Relaxed structures: FeSi2

In FeSi2, every Si atom was replaced by Ga, Ge or Sn. Each began in the structure of FeSi2, and the atoms and the lattice relaxed within its symmetry.

FeGa2 (P4/mmm), held on the lattice of FeSi2, spin-polarized, relaxed in PBE (VASP):
{"group": "P4/mmm", "cell": {"a": 2.703, "c": 5.139}, "sites": [["Fe", "1a", 0, 0, 0], ["Ga", "2h", 0.5, 0.5, 0.2746]]}
